Magnetic moments of SmNi9In2 (P4/mbm)

The starting structure is Materials Project mp-1191123.

Method
VASP relaxed the atoms and the lattice in PBE, with PBE PAW potentials (Ni_pv, In_d, Sm_3), a 520 eV cutoff, Gaussian smearing of 0.1 eV and 3×3×6 k-points along the computed cell's own vectors. The spins are collinear and spin–orbit coupling is left out, so no moment has an orbital part. An atom's moment is the part within a sphere round it, so the atoms' moments needn't add up to the cell's.

Computing times, on virtual CPUs of a shared Intel Xeon server
Method | k-points | Work | Runs | Total CPU time
PBE (VASP) | 3×3×6 | 1 cell of 24 atoms, relaxed | 2 | 1.7 h
A total includes any relaxation, mostly from another method's geometry, and further runs for band edges, spin states, other properties or references, whose cells and meshes can differ.

The 4f electrons of Sm are frozen in the core, as in Sm³⁺, so no computed moment includes theirs. By Hund's rules the free ion has 0.71 μB, from spin and orbit together, and a crystal's field can lower that. The PBE formation energy is against the pure elements, each relaxed by the same method, and has no fitted corrections. In a test on known compounds, such values lay typically 0.05 eV per atom from measured enthalpies, and over 0.18 in one case of ten. It doesn't show whether the crystal is stable against other compounds.

Structure
The crystal is tetragonal, P4/mbm (No. 127), with a = 8.245 Å, c = 4.855 Å. These and the sites are of the conventional cell, and the computed one has 24 atoms.

Element | Site | Position | Spin moment in PBE, without the 4f electrons of Sm (μB)
Ni | 2c | 0, 1/2, 1/2 | 0.13
Ni | 8j | 0.2073, 0.0648, 1/2 | 0.22
Ni | 8k | 0.1762, 0.3238, 0.2492 | 0.16
In | 4g | 0.3755, 0.1245, 0 | −0.01
Sm | 2a | 0, 0, 0 | −0.02

Results
Net spin moment of the 24-atom cell, without the 4f electrons of Sm: PBE gives 3.02 μB
Formation energy: PBE gives −0.214 eV/atom
Volume: PBE gives 13.75 Å³ per atom

In PBE the state given has parallel spins, and no gap or one of under 0.1 eV. Its spins started with sizes of 1.5 μB on Ni. The crystal was relaxed from a start with parallel spins. No other order was tried, so the true one is left open. The relaxation kept the symmetry of the atoms and their starting spins. Any distortions of under 0.02 Å were then averaged out.